Relaxed structures from a DFT study of interstitial Ru in AlF3 (R-3c)

They can include metastable forms and reference structures, such as a clean host or a free molecule. Learned potentials proposed many of the starting structures, and made any amorphous part.

A periodic cell (16 Al, 48 F and 1 Ru atoms, charge +5, net moment 3 μB), relaxed in DD-RSH-CAM:
65
Lattice="-4.884 -8.4593 0 -9.768 0 0 -4.884 -2.8198 -8.323" pbc="T T T"
Al -9.71 -11.149 -8.25
Al -17.006 -7.163 -8.251
Al -12.208 -7.049 -8.274
Al -7.324 -4.231 -8.257
Al -9.907 -2.837 -8.251
F -6.798 -5.637 -7.425
F -8.805 -3.982 -7.425
F -6.369 -3.073 -7.425
F -9.396 -9.8 -7.275
F -15.996 -8.111 -7.275
F -11.12 -8.02 -7.282
F -13.593 -7.507 -7.283
F -11.911 -5.622 -7.283
F -11.234 -3.237 -7.277
F -14.274 -9.956 -7.232
F -8.658 -7.386 -7.233
F -13.692 -3.807 -7.231
Al -14.652 -8.46 -6.244
Al -9.763 -8.459 -6.244
Al -12.207 -4.227 -6.245
F -10.927 -9.513 -5.158
F -15.704 -9.382 -5.175
F -8.438 -8.91 -5.176
F -14.983 -6.924 -5.157
F -8.218 -5.448 -5.162
F -10.711 -4.707 -5.158
F -5.815 -4.392 -5.158
F -12.479 -2.854 -5.177
F -7.934 -2.836 -5.161
F -13.313 -8.745 -5.14
F -10.182 -7.156 -5.141
F -13.121 -5.243 -5.14
Al -17.092 -9.869 -4.206
Ru -7.323 -4.229 -4.233
Al -12.289 -9.574 -4.104
Al -9.98 -5.856 -4.103
Al -14.349 -5.717 -4.104
F -6.491 -5.655 -3.288
F -8.97 -4.237 -3.294
F -6.505 -2.8 -3.293
F -7.046 -8.402 -3.133
F -11.076 -2.385 -3.134
F -3.851 -1.903 -3.136
F -11.76 -8.418 -2.991
F -13.616 -6.754 -2.991
F -8.799 -6.652 -3.011
F -11.247 -5.979 -2.992
F -4.487 -4.298 -3.011
F -8.684 -1.741 -3.012
Al -7.391 -7.147 -1.978
Al -4.768 -2.828 -1.982
Al -9.816 -2.715 -1.98
Al -12.207 -7.05 -1.919
F -5.855 -7.43 -1.159
F -10.828 -3.902 -1.16
F -5.288 -1.357 -1.161
F -13.229 -8.138 -0.982
F -10.753 -7.39 -0.984
F -7.625 -5.69 -1.045
F -12.639 -5.62 -0.984
F -5.909 -3.761 -1.045
F -8.436 -3.239 -1.046
F -8.148 -8.405 -0.919
F -3.297 -2.854 -0.921
F -10.527 -1.43 -0.92

A periodic cell (16 Al, 48 F and 1 Ru atoms, charge +4, net moment 2 μB), relaxed in DD-RSH-CAM:
65
Lattice="-4.884 -8.4593 0 -9.768 0 0 -4.884 -2.8198 -8.323" pbc="T T T"
Al -9.701 -11.157 -8.265
Al -17.02 -7.168 -8.273
Al -12.209 -7.05 -8.27
Al -7.318 -4.23 -8.276
Al -9.902 -2.826 -8.273
F -6.82 -5.646 -7.438
F -8.797 -3.961 -7.442
F -6.351 -3.087 -7.436
F -14.286 -9.941 -7.257
F -9.404 -9.801 -7.279
F -16.004 -8.111 -7.286
F -11.123 -8.011 -7.266
F -13.597 -7.506 -7.285
F -8.667 -7.399 -7.255
F -11.917 -5.624 -7.279
F -13.674 -3.805 -7.251
F -11.225 -3.243 -7.286
Al -14.654 -8.456 -6.241
Al -9.767 -8.454 -6.231
Al -12.206 -4.232 -6.237
F -10.893 -9.48 -5.164
F -15.703 -9.405 -5.19
F -8.417 -8.899 -5.191
F -13.309 -8.749 -5.152
F -14.987 -6.962 -5.184
F -10.74 -4.69 -5.18
F -12.496 -2.843 -5.192
F -10.147 -7.125 -5.141
F -8.283 -5.428 -5.051
F -13.138 -5.242 -5.141
F -5.761 -4.484 -5.061
F -7.873 -2.736 -5.06
Al -17.092 -9.869 -4.207
Al -12.296 -9.648 -4.145
Al -9.924 -5.796 -4.115
Al -14.428 -5.687 -4.137
Ru -7.313 -4.221 -4.102
F -6.461 -5.783 -3.211
F -9.119 -4.198 -3.227
F -6.418 -2.75 -3.212
F -7.031 -8.411 -3.146
F -11.099 -2.392 -3.143
F -3.853 -1.888 -3.148
F -11.795 -8.444 -3.036
F -13.626 -6.726 -3.038
F -8.798 -6.647 -2.972
F -11.229 -5.993 -3.034
F -4.477 -4.299 -2.968
F -8.691 -1.737 -2.973
Al -12.215 -7.055 -1.987
Al -7.341 -7.104 -2.024
Al -9.806 -2.777 -2.029
Al -4.808 -2.818 -2.015
F -5.836 -7.438 -1.161
F -10.843 -3.918 -1.164
F -5.287 -1.345 -1.166
F -13.23 -8.125 -1.006
F -10.771 -7.401 -1.014
F -7.611 -5.691 -1.016
F -12.631 -5.633 -1.01
F -5.905 -3.756 -1.013
F -8.439 -3.252 -1.029
F -8.123 -8.389 -0.938
F -3.315 -2.847 -0.938
F -10.528 -1.46 -0.936

A periodic cell (16 Al, 48 F and 1 Ru atoms, charge +3, net moment 1 μB), relaxed in DD-RSH-CAM:
65
Lattice="-4.884 -8.4593 0 -9.768 0 0 -4.884 -2.8198 -8.323" pbc="T T T"
Al -9.698 -11.169 -8.275
Al -17.03 -7.163 -8.275
Al -12.207 -7.049 -8.281
Al -7.324 -4.23 -8.28
Al -9.894 -2.815 -8.276
F -6.833 -5.646 -7.44
F -8.795 -3.947 -7.44
F -6.343 -3.096 -7.439
F -14.289 -9.929 -7.263
F -9.407 -9.807 -7.285
F -15.996 -8.097 -7.285
F -11.116 -8.008 -7.286
F -13.584 -7.516 -7.287
F -8.675 -7.412 -7.264
F -11.924 -5.626 -7.285
F -13.661 -3.808 -7.263
F -11.221 -3.246 -7.287
Al -9.78 -8.457 -6.225
Al -14.64 -8.448 -6.225
Al -12.202 -4.243 -6.225
F -10.89 -9.483 -5.197
F -15.704 -9.411 -5.199
F -8.412 -8.896 -5.201
F -14.972 -6.973 -5.198
F -10.758 -4.692 -5.198
F -12.504 -2.838 -5.202
F -13.301 -8.751 -5.133
F -10.185 -7.145 -5.133
F -13.133 -5.25 -5.131
F -8.344 -5.515 -5.008
F -5.698 -4.472 -5.008
F -7.927 -2.702 -5.009
Al -17.091 -9.869 -4.21
Al -12.28 -9.702 -4.139
Al -9.874 -5.786 -4.139
Al -14.467 -5.661 -4.139
Ru -7.32 -4.226 -4.056
F -7.016 -8.432 -3.151
F -6.416 -5.884 -3.195
F -9.211 -4.19 -3.193
F -6.346 -2.616 -3.193
F -11.117 -2.396 -3.151
F -3.84 -1.862 -3.153
F -11.8 -8.445 -3.052
F -13.62 -6.706 -3.053
F -11.204 -5.999 -3.054
F -8.808 -6.68 -2.928
F -4.459 -4.29 -2.927
F -8.705 -1.718 -2.928
Al -7.309 -7.088 -2.064
Al -9.807 -2.813 -2.063
Al -4.855 -2.787 -2.064
Al -12.207 -7.049 -2.022
F -5.828 -7.45 -1.159
F -10.86 -3.914 -1.158
F -5.282 -1.323 -1.159
F -13.226 -8.111 -1.015
F -10.778 -7.399 -1.016
F -7.591 -5.685 -1.024
F -12.619 -5.636 -1.016
F -5.927 -3.733 -1.022
F -8.45 -3.268 -1.024
F -8.109 -8.384 -0.939
F -3.331 -2.83 -0.94
F -10.53 -1.472 -0.939

A periodic cell (16 Al, 48 F and 1 Ru atoms, charge +2), relaxed in DD-RSH-CAM:
65
Lattice="-4.884 -8.4593 0 -9.768 0 0 -4.884 -2.8198 -8.323" pbc="T T T"
Al -14.659 -11.235 -8.294
Al -17.054 -7.071 -8.293
Al -12.252 -7.078 -8.294
F -14.29 -9.859 -7.275
F -16.048 -8.081 -7.275
F -8.702 -7.481 -7.31
F -13.631 -7.447 -7.278
F -11.901 -5.648 -7.308
F -8.713 -3.797 -7.31
F -9.482 -9.873 -7.248
F -11.18 -8.025 -7.216
F -7.002 -5.67 -7.215
F -13.581 -3.775 -7.247
F -6.251 -3.275 -7.249
F -11.132 -3.23 -7.219
Al -14.655 -8.462 -6.279
Al -9.745 -8.416 -6.275
Al -12.188 -4.276 -6.274
Al -7.381 -4.231 -6.275
F -15.663 -9.482 -5.218
F -10.772 -9.537 -5.17
F -8.364 -8.916 -5.202
F -13.266 -8.825 -5.22
F -15.033 -7.076 -5.22
F -10.037 -7.074 -5.182
F -13.309 -5.22 -5.199
F -8.396 -5.155 -5.181
F -10.878 -4.693 -5.182
F -5.896 -4.561 -5.17
F -12.643 -2.825 -5.169
F -7.638 -2.785 -5.203
Ru -4.888 -2.821 -4.438
Al -16.983 -9.773 -4.151
Al -12.355 -9.821 -4.151
Al -14.628 -5.789 -4.152
Al -9.771 -5.641 -4.14
F -11.894 -8.518 -3.089
F -6.978 -8.405 -3.128
F -13.562 -6.677 -3.128
F -8.662 -6.572 -3.118
F -11.133 -6.136 -3.119
F -6.219 -6.041 -3.09
F -9.52 -4.215 -3.118
F -4.464 -4.241 -3.086
F -6.332 -2.477 -3.089
F -11.202 -2.365 -3.088
F -8.775 -1.839 -3.129
F -3.868 -1.743 -3.089
Al -12.193 -7.058 -2.048
Al -7.333 -7.03 -2.048
Al -9.787 -2.835 -2.047
Al -4.886 -2.823 -1.812
F -8.425 -8.038 -1.066
F -12.519 -5.606 -1.068
F -8.366 -3.277 -1.068
F -13.281 -8.002 -1.018
F -10.848 -7.478 -0.996
F -5.971 -7.501 -1.019
F -7.64 -5.655 -0.997
F -5.926 -3.87 -0.983
F -10.822 -3.79 -0.995
F -3.456 -3.196 -0.985
F -10.059 -1.42 -1.019
F -5.275 -1.395 -0.987
Al -0.003 -0.001 -0.004

A periodic cell (16 Al, 48 F and 1 Ru atoms), relaxed in DD-RSH-CAM:
65
Lattice="-4.884 -8.4593 0 -9.768 0 0 -4.884 -2.8198 -8.323" pbc="T T T"
Al -12.207 -6.983 -8.308
Al -9.786 -2.834 -8.267
F -9.489 -9.823 -7.389
F -14.353 -9.844 -7.287
F -15.997 -7.97 -7.289
F -11.128 -7.998 -7.346
F -13.548 -7.467 -7.258
F -8.674 -7.483 -7.291
F -11.851 -5.603 -7.297
F -7.017 -5.597 -7.322
F -13.533 -3.702 -7.288
F -6.252 -3.195 -7.282
F -8.687 -3.768 -7.233
F -11.088 -3.26 -7.191
Al -9.77 -8.482 -6.311
Al -14.639 -8.445 -6.252
Al -7.268 -4.194 -6.271
Al -12.136 -4.246 -6.209
F -15.727 -9.427 -5.251
F -10.852 -9.41 -5.252
F -8.404 -8.991 -5.297
F -10.074 -7.073 -5.331
F -13.213 -5.228 -5.256
F -5.849 -4.654 -5.284
F -13.286 -8.915 -5.202
F -14.903 -7.041 -5.225
F -8.25 -5.175 -5.194
F -7.581 -2.815 -5.173
F -10.779 -4.809 -5.139
F -12.454 -2.883 -5.142
Al -17.091 -9.88 -4.208
Al -12.197 -9.835 -4.161
Al -14.545 -5.616 -4.221
Al -9.759 -5.982 -4.037
F -6.989 -8.445 -3.246
F -13.496 -6.557 -3.161
F -6.071 -6.102 -3.186
F -4.55 -4.181 -3.175
F -11.899 -8.423 -3.136
F -9.237 -7.538 -3.127
Ru -7.799 -5.032 -3.124
F -9.573 -4.08 -3.072
F -11.139 -2.276 -3.093
F -6.223 -2.32 -3.128
F -8.671 -1.8 -3.08
F -3.787 -1.828 -3.121
F -11.147 -6.045 -3.011
Al -7.627 -7.213 -2.219
Al -4.859 -2.791 -2.095
Al -12.22 -7.053 -2.048
Al -9.8 -2.717 -2.036
F -13.362 -7.999 -1.113
F -6.098 -7.512 -1.119
F -7.678 -5.505 -1.062
F -5.971 -3.745 -1.083
F -3.519 -3.276 -1.054
F -10.909 -7.544 -0.959
F -12.51 -5.645 -1.004
F -10.854 -3.739 -1.032
F -8.43 -3.164 -0.972
F -10.128 -1.37 -0.999
F -5.164 -1.415 -1.004
F -8.412 -8.032 -0.924
Al -4.934 -8.405 -0.046
Al -2.434 -4.212 -0.004

A periodic cell (16 Al, 48 F and 1 Ru atoms, charge -3, net moment 1 μB), relaxed in DD-RSH-CAM:
65
Lattice="-4.884 -8.4593 0 -9.768 0 0 -4.884 -2.8198 -8.323" pbc="T T T"
Al -7.342 -7.079 -8.268
Al -12.246 -7.048 -8.281
Al -9.815 -2.804 -8.247
F -13.249 -3.447 -7.553
F -15.956 -8.027 -7.356
F -8.522 -3.719 -7.367
F -14.329 -9.8 -7.341
F -9.534 -9.835 -7.309
F -11.138 -7.99 -7.297
F -11.912 -5.627 -7.271
F -6.094 -3.396 -7.325
F -13.552 -7.497 -7.205
F -6.923 -5.723 -7.244
F -8.657 -7.601 -7.135
F -11.032 -3.272 -7.111
F -14.129 -5.118 -6.38
Al -14.65 -8.475 -6.207
Al -9.893 -8.532 -6.167
Al -12.325 -4.251 -6.211
Al -7.225 -4.299 -6.221
F -11.043 -9.569 -5.366
F -8.596 -5.525 -5.418
F -15.905 -9.3 -5.272
F -10.777 -4.679 -5.278
F -13.304 -8.903 -5.194
F -14.955 -7.079 -5.208
F -12.571 -2.758 -5.196
F -9.205 -2.601 -5.204
F -10.284 -7.171 -5.115
F -8.595 -8.972 -5.05
F -12.831 -5.039 -4.686
Al -14.548 -5.416 -4.628
Al -7.678 -2.06 -4.627
Al -9.831 -5.671 -4.223
Al -7.358 -9.844 -4.122
Ru -6.765 -4.281 -4.003
F -13.671 -6.524 -3.208
F -11.049 -2.297 -3.186
F -7.024 -8.389 -3.14
F -11.876 -8.315 -3.094
F -8.745 -6.603 -3.138
F -9.456 -4.254 -3.121
F -11.118 -5.973 -3.045
F -8.545 -1.926 -3.003
F -6.043 -2.252 -2.937
F -3.635 -1.774 -2.871
F -6.321 -6.014 -2.77
F -4.249 -4.122 -2.76
Al -12.309 -6.989 -2.196
Al -9.749 -2.821 -2.112
Al -7.419 -7.042 -2.029
Al -4.811 -2.781 -1.93
F -13.493 -7.831 -1.198
F -8.557 -8.009 -1.116
F -10.927 -3.725 -1.11
F -10.011 -1.406 -1.081
F -12.547 -5.592 -1.031
F -6.018 -3.796 -0.987
F -8.474 -3.329 -0.981
F -6.152 -7.589 -0.92
F -10.989 -7.51 -0.909
F -7.778 -5.675 -0.907
F -5.215 -1.426 -0.853
F -3.579 -3.168 -0.701
Al -14.635 -8.431 -0.046

A periodic cell (16 Al and 48 F atoms), relaxed in DD-RSH-CAM:
64
Lattice="-4.884 -8.4593 0 -9.768 0 0 -4.884 -2.8198 -8.323" pbc="T T T"
Al -14.649 -11.268 -8.305
Al -9.765 -11.264 -8.309
Al -12.207 -7.039 -8.306
Al -7.326 -7.035 -8.306
F -14.359 -9.855 -7.271
F -9.482 -9.857 -7.267
F -15.979 -7.972 -7.298
F -11.094 -7.97 -7.294
F -11.92 -5.623 -7.272
F -7.033 -5.628 -7.264
F -8.666 -3.751 -7.281
F -13.55 -3.747 -7.282
F -6.223 -3.278 -7.251
F -13.537 -7.509 -7.236
F -8.651 -7.513 -7.234
F -11.112 -3.27 -7.247
Al -14.649 -8.446 -6.227
Al -9.764 -8.447 -6.225
Al -12.208 -4.222 -6.224
Al -7.319 -4.218 -6.223
F -15.762 -9.388 -5.221
F -10.878 -9.383 -5.216
F -13.321 -8.927 -5.16
F -8.437 -8.924 -5.156
F -14.932 -7.036 -5.184
F -10.049 -7.037 -5.183
F -13.287 -5.164 -5.187
F -8.415 -5.162 -5.2
F -10.851 -4.682 -5.18
F -5.971 -4.684 -5.171
F -12.488 -2.813 -5.181
F -7.609 -2.81 -5.184
Al -12.208 -9.86 -4.148
Al -7.322 -9.857 -4.146
Al -9.766 -5.625 -4.148
Al -4.878 -5.625 -4.145
F -11.917 -8.446 -3.109
F -7.037 -8.44 -3.114
F -13.56 -6.572 -3.113
F -8.676 -6.569 -3.118
F -11.115 -6.093 -3.093
F -6.228 -6.089 -3.091
F -9.482 -4.219 -3.102
F -4.59 -4.218 -3.101
F -11.094 -2.33 -3.131
F -6.205 -2.323 -3.131
F -8.651 -1.873 -3.075
F -3.767 -1.87 -3.069
Al -12.207 -7.039 -2.065
Al -7.323 -7.033 -2.068
Al -9.763 -2.807 -2.064
Al -4.881 -2.81 -2.061
F -10.876 -3.744 -1.055
F -5.992 -3.746 -1.053
F -13.303 -7.978 -1.041
F -8.419 -7.985 -1.045
F -10.856 -7.502 -1.012
F -5.981 -7.51 -1.013
F -12.49 -5.628 -1.025
F -7.614 -5.633 -1.017
F -8.435 -3.288 -0.997
F -3.551 -3.278 -0.993
F -10.049 -1.399 -1.019
F -5.171 -1.397 -1.024

A periodic cell (16 Al, 48 F and 1 Ru atoms, charge +1, net moment 3 μB), relaxed in HSE06:
65
Lattice="-4.884 -8.4593 0 -9.768 0 0 -4.884 -2.8198 -8.323" pbc="T T T"
Al -14.645 -11.259 -8.313
Al -17.088 -7.064 -8.321
Al -12.225 -7.066 -8.302
F -13.544 -3.906 -7.359
F -14.247 -9.851 -7.29
F -11.202 -8.132 -7.267
F -13.648 -7.381 -7.262
F -8.774 -7.383 -7.304
F -6.986 -5.644 -7.32
F -8.749 -3.827 -7.251
F -11.155 -3.203 -7.29
F -9.395 -9.889 -7.192
F -16.098 -8.096 -7.23
F -11.766 -5.693 -7.232
F -6.246 -3.28 -7.219
Al -12.136 -4.27 -6.264
Al -14.643 -8.467 -6.247
Al -9.762 -8.36 -6.226
Al -7.402 -4.297 -6.24
F -12.409 -2.759 -5.253
F -15.612 -9.499 -5.153
F -13.221 -8.848 -5.217
F -8.309 -8.751 -5.173
F -10.189 -6.988 -5.193
F -8.434 -5.278 -5.204
F -13.305 -5.174 -5.188
F -6.068 -4.887 -5.188
Ru -4.865 -2.784 -5.161
F -10.838 -9.305 -5.088
F -14.999 -7.13 -5.132
F -10.812 -4.59 -5.136
F -7.589 -2.837 -5.145
Al -17.012 -9.811 -4.118
Al -12.286 -9.824 -4.079
Al -14.676 -5.738 -4.107
Al -9.782 -5.634 -4.098
F -11.861 -8.435 -3.062
F -13.606 -6.662 -3.077
F -8.742 -6.711 -3.106
F -11.187 -5.98 -3.06
F -9.341 -4.229 -3.082
F -4.616 -4.222 -3.132
F -11.214 -2.485 -3.075
F -8.821 -1.756 -3.114
F -3.869 -1.794 -3.149
F -6.894 -8.466 -3.042
F -6.295 -6.044 -3.037
F -6.385 -2.392 -2.974
Al -12.2 -7.031 -2.031
Al -7.344 -7.05 -2.023
Al -9.778 -2.839 -2.041
Al -4.91 -2.821 -2.003
F -3.442 -3.211 -1.089
F -13.248 -8.075 -1.019
F -8.346 -8.12 -1.02
F -10.785 -7.406 -1.017
F -12.624 -5.652 -0.993
F -7.769 -5.635 -1.017
F -10.764 -3.907 -1.002
F -5.899 -3.897 -0.991
F -8.334 -3.153 -1.012
F -10.195 -1.416 -1.029
F -5.249 -1.413 -0.994
F -5.938 -7.4 -0.942
Al -9.761 -0.021 -0.016

A periodic cell (16 Al, 48 F and 1 Ru atoms, charge -4), relaxed in HSE06:
65
Lattice="-4.884 -8.4593 0 -9.768 0 0 -4.884 -2.8198 -8.323" pbc="T T T"
Al -9.85 -11.223 -8.319
Al -7.359 -7.043 -8.3
Al -12.225 -6.934 -8.322
F -7.221 -5.423 -7.552
F -11.352 -3.438 -7.592
F -13.687 -7.477 -7.429
F -14.67 -9.778 -7.328
F -11.191 -8.03 -7.256
F -13.834 -3.892 -7.338
F -6.467 -3.043 -7.327
F -9.399 -9.851 -7.226
F -8.815 -7.355 -7.249
F -8.924 -3.658 -7.223
F -12.052 -5.646 -7.132
F -16.131 -7.693 -7.004
Al -7.523 -4.141 -6.333
Al -9.774 -8.44 -6.191
Al -14.683 -8.331 -6.171
Al -12.455 -4.101 -5.959
F -11.827 -2.372 -5.709
F -6.234 -4.735 -5.46
F -13.109 -8.841 -5.432
F -14.821 -6.796 -5.299
F -8.557 -5.227 -5.339
F -10.818 -9.533 -5.212
F -8.393 -8.851 -5.167
F -7.819 -2.787 -5.169
F -10.155 -7.072 -5.117
F -10.853 -4.558 -5.144
F -15.453 -9.139 -4.93
F -12.557 -6.302 -4.724
Ru -4.675 -3.558 -4.647
Al -12.302 -9.781 -4.178
Al -2.965 -1.979 -4.215
Al -9.828 -5.597 -4.135
Al -14.088 -5.779 -3.999
F -11.792 -8.394 -3.218
F -8.621 -6.535 -3.199
F -13.915 -7.443 -3.104
F -9.363 -4.126 -3.146
F -11.272 -2.471 -3.125
F -6.483 -2.332 -3.073
F -8.841 -1.667 -3.141
F -6.133 -5.866 -3.032
F -6.782 -8.3 -2.919
F -10.998 -5.97 -2.889
F -3.772 -1.23 -2.789
F -13.273 -5.465 -2.413
Al -4.751 -2.804 -2.353
Al -12.378 -7.004 -2.122
Al -7.227 -6.914 -2.109
Al -9.855 -2.729 -2.112
F -10.871 -7.595 -1.245
F -3.483 -3.388 -1.158
F -7.722 -5.491 -1.096
F -8.419 -3.053 -1.05
F -10.296 -1.321 -1.076
F -10.796 -3.828 -1.017
F -5.948 -3.783 -1.031
F -5.149 -1.521 -1.025
F -13.264 -8.095 -0.947
F -8.415 -7.855 -0.932
F -5.906 -7.204 -0.879
F -12.277 -5.887 -0.501
Al -9.93 -8.45 -0.083

A periodic cell (16 Al, 48 F and 1 Ru atoms, charge -3, net moment 1 μB), relaxed in HSE06:
65
Lattice="-4.884 -8.4593 0 -9.768 0 0 -4.884 -2.8198 -8.323" pbc="T T T"
Al -12.254 -7.057 -8.293
Al -7.339 -7.082 -8.277
Al -9.811 -2.804 -8.227
F -13.214 -3.546 -7.663
F -14.23 -9.769 -7.372
F -8.54 -3.789 -7.361
F -9.393 -9.84 -7.297
F -16.044 -8.129 -7.321
F -11.239 -8.137 -7.305
F -6.107 -3.306 -7.259
F -8.761 -7.498 -7.204
F -13.638 -7.399 -7.237
F -11.832 -5.661 -7.236
F -6.831 -5.733 -7.244
F -11.051 -3.164 -7.056
F -14.164 -5.026 -6.332
Al -14.643 -8.47 -6.192
Al -9.893 -8.518 -6.184
Al -12.33 -4.257 -6.21
Al -7.219 -4.31 -6.195
F -8.571 -5.621 -5.447
F -10.948 -9.64 -5.319
F -9.143 -2.573 -5.252
F -15.86 -9.388 -5.249
F -13.225 -8.826 -5.204
F -15.036 -7.069 -5.191
F -10.401 -7.148 -5.152
F -10.725 -4.576 -5.249
F -12.721 -2.762 -5.206
F -8.523 -8.832 -5.073
F -12.773 -5.156 -4.712
Al -14.56 -5.381 -4.551
Al -7.626 -2.045 -4.583
Al -9.826 -5.674 -4.231
Al -7.38 -9.85 -4.125
Ru -6.806 -4.271 -3.978
F -8.767 -6.705 -3.171
F -13.699 -6.564 -3.21
F -11.148 -2.438 -3.185
F -6.917 -8.432 -3.099
F -11.765 -8.311 -3.136
F -9.342 -4.253 -3.117
F -11.111 -5.904 -3.004
F -8.646 -1.784 -3.01
F -6.159 -2.278 -2.869
F -3.757 -1.664 -2.915
F -6.307 -6.013 -2.764
F -4.161 -4.088 -2.825
Al -12.293 -7.005 -2.207
Al -9.758 -2.817 -2.112
Al -7.423 -7.06 -2.028
Al -4.821 -2.781 -1.937
F -13.497 -7.929 -1.279
F -8.527 -8.096 -1.122
F -10.838 -3.849 -1.09
F -10.175 -1.423 -1.064
F -12.641 -5.606 -1.031
F -7.895 -5.647 -0.966
F -5.931 -3.902 -0.962
F -8.39 -3.201 -0.995
F -10.974 -7.468 -0.903
F -6.141 -7.486 -0.853
F -3.48 -3.072 -0.768
F -5.31 -1.453 -0.805
Al -14.633 -8.435 -0.049

A periodic cell (16 Al, 48 F and 1 Ru atoms, charge -1, net moment 1 μB), relaxed in HSE06:
65
Lattice="-4.884 -8.4593 0 -9.768 0 0 -4.884 -2.8198 -8.323" pbc="T T T"
Al -12.244 -7.045 -8.283
Al -9.777 -2.825 -8.293
F -9.345 -9.817 -7.351
F -6.818 -5.586 -7.427
F -14.255 -9.848 -7.26
F -16.06 -8.079 -7.289
F -11.176 -8.078 -7.28
F -8.726 -7.4 -7.319
F -11.766 -5.595 -7.349
F -13.571 -3.768 -7.289
F -8.733 -3.849 -7.298
F -13.638 -7.288 -7.152
F -11.154 -3.133 -7.227
F -6.287 -3.118 -7.229
Al -9.766 -8.47 -6.286
Al -7.303 -4.257 -6.296
Al -14.651 -8.439 -6.228
Al -12.123 -4.228 -6.223
F -8.335 -5.461 -5.565
F -8.332 -8.851 -5.29
F -10.24 -7.099 -5.291
F -13.194 -5.301 -5.303
F -5.847 -4.608 -5.272
F -10.782 -9.556 -5.237
F -15.665 -9.51 -5.198
F -13.217 -8.826 -5.206
F -15.059 -7.059 -5.171
F -10.756 -4.691 -5.205
F -7.734 -2.856 -5.176
F -12.556 -2.84 -5.14
Al -12.206 -9.862 -4.168
Al -7.346 -9.826 -4.159
Al -14.532 -5.616 -4.221
Al -9.605 -5.994 -4.06
F -6.939 -8.376 -3.201
F -13.457 -6.667 -3.243
F -4.381 -4.151 -3.2
F -9.52 -3.91 -3.222
F -11.761 -8.471 -3.126
F -9.276 -7.607 -3.128
F -11.11 -5.968 -3.055
Ru -7.728 -4.926 -3.13
F -6.317 -2.483 -3.128
F -3.898 -1.732 -3.13
F -8.73 -1.64 -3.056
F -5.953 -5.969 -3.034
F -11.255 -2.298 -3.011
Al -7.714 -7.087 -2.195
Al -12.162 -7.046 -2.097
Al -4.879 -2.813 -2.088
Al -9.807 -2.704 -2.035
F -13.274 -8.066 -1.115
F -6.008 -7.432 -1.051
F -12.612 -5.633 -1.058
F -10.793 -3.883 -1.084
F -5.931 -3.897 -1.079
F -3.475 -3.172 -1.051
F -8.353 -8.189 -0.964
F -10.824 -7.412 -0.966
F -8.391 -3.139 -0.985
F -10.201 -1.389 -0.952
F -5.325 -1.428 -1.018
F -7.886 -5.721 -0.691
Al -4.925 -8.384 -0.033
Al -12.192 -4.22 -0.027

A periodic cell (16 Al, 48 F and 1 Ru atoms, charge -2), relaxed in HSE06:
65
Lattice="-4.884 -8.4593 0 -9.768 0 0 -4.884 -2.8198 -8.323" pbc="T T T"
Al -9.742 -11.226 -8.287
Al -9.833 -2.886 -8.302
F -13.687 -7.464 -7.498
F -9.448 -9.724 -7.365
F -11.854 -5.475 -7.365
F -6.834 -5.541 -7.405
F -11.314 -3.034 -7.387
F -16.098 -8.067 -7.32
F -11.119 -7.758 -7.3
F -8.689 -7.303 -7.291
F -6.355 -3.07 -7.327
F -14.375 -9.94 -7.224
F -8.804 -3.905 -7.242
F -13.684 -3.743 -7.174
Al -14.645 -8.426 -6.333
Al -9.805 -8.313 -6.304
Al -12.077 -4.194 -6.256
Al -7.292 -4.198 -6.287
F -14.887 -6.928 -5.403
F -10.836 -9.39 -5.266
F -13.228 -8.783 -5.297
F -8.368 -8.778 -5.298
F -10.099 -6.909 -5.253
F -8.079 -5.321 -5.283
F -5.745 -4.462 -5.314
F -10.69 -4.345 -5.303
F -15.684 -9.33 -5.169
F -13.063 -5.232 -5.174
F -7.702 -2.785 -5.221
F -12.585 -2.714 -5.222
Al -14.503 -5.568 -4.286
Al -12.237 -9.811 -4.212
Al -7.357 -9.78 -4.172
Al -9.546 -6.461 -3.641
F -6.064 -6.09 -3.337
F -13.551 -6.635 -3.158
F -4.448 -4.192 -3.165
F -6.314 -2.42 -3.191
F -3.857 -1.839 -3.155
F -8.777 -1.668 -3.161
F -11.958 -8.441 -3.123
F -7.049 -8.39 -3.102
F -9.595 -8.06 -3.145
F -11.162 -6.008 -3.06
F -9.49 -4.025 -3.07
F -11.208 -2.291 -3.072
Ru -7.799 -5.147 -2.937
Al -12.218 -7.03 -2.051
Al -4.903 -2.8 -2.111
Al -9.787 -2.693 -2.049
Al -7.427 -7.12 -1.752
F -5.738 -7.493 -1.222
F -5.895 -3.897 -1.151
F -10.823 -3.821 -1.068
F -3.485 -3.132 -1.054
F -8.375 -8.412 -0.991
F -13.171 -8.088 -0.98
F -10.775 -7.366 -1.025
F -12.634 -5.602 -1.037
F -8.373 -3.02 -1.018
F -10.18 -1.367 -0.961
F -5.394 -1.446 -1.045
Al -7.471 -4.613 -0.431
F -7.482 -6.457 -0.061
Al -2.436 -4.161 -0.029
